Crystal record: Ni7CuIn4 (P-6m2)

The starting structure is that of Ni2In (P6_3/mmc), with 1/8 of the Ni replaced by Cu in one ordered arrangement.

We optimised the atoms and lattice with plane-wave r2SCAN in VASP, keeping the symmetry. For comparison we relaxed it with the machine-learned potential MACE-MPA-0.

Computing times, on virtual CPUs of a shared Intel Xeon server
Method | k-points | One run
r2SCAN (VASP) | 9×9×3 | not given
r2SCAN (GPAW) | 9×9×3 | 6.8 min on 8 CPUs
r2SCAN+rVV10 (VASP) | 9×9×3 | not given
TASK (VASP) | 9×9×3 | not given
MACE-MPA-0 | n/a | under 1 s on 1 CPU
One run is the wall time to compute the 12-atom cell from scratch, at fixed geometry with those k-points, plus any analysis of its bands, orbitals and charges, which differs between methods.

A machine-learned potential finds that this structure, once disturbed, distorts and gains at least 38 meV per atom. The properties listed below are for a state with no moment on Ni. The density of states is a broadened average over interpolated bands, and can be 20% or more from the value at the Fermi level itself.

The crystal is hexagonal (P-6m2). Its primitive cell in fractional coordinates:
a, b, c = 4.277, 4.277, 10.444 Å; α, β, γ = 90°, 90°, 120°
Ni 0 0 0.8738
Ni 0 0 0.6245
Ni 0.3333 0.6667 0.7504
Ni 0 0 0.3755
Ni 0 0 0.1262
Ni 0.6667 0.3333 0.5
Ni 0.3333 0.6667 0.2496
Cu 0.6667 0.3333 0
In 0.6667 0.3333 0.746
In 0.3333 0.6667 0
In 0.6667 0.3333 0.254
In 0.3333 0.6667 0.5

At 0 K, MACE-MPA-0 finds it unstable against strain.

Property | r2SCAN | MACE-MPA-0
Formation energy (eV/atom) | −0.013 | −0.013
Volume per atom (Å³) | 13.79 | 14.27
Density of states within 0.4 eV of E_F (states/eV per atom) | 0.66 | n/a

It has no band gap in r2SCAN, and the states at the Fermi level are mainly Ni d.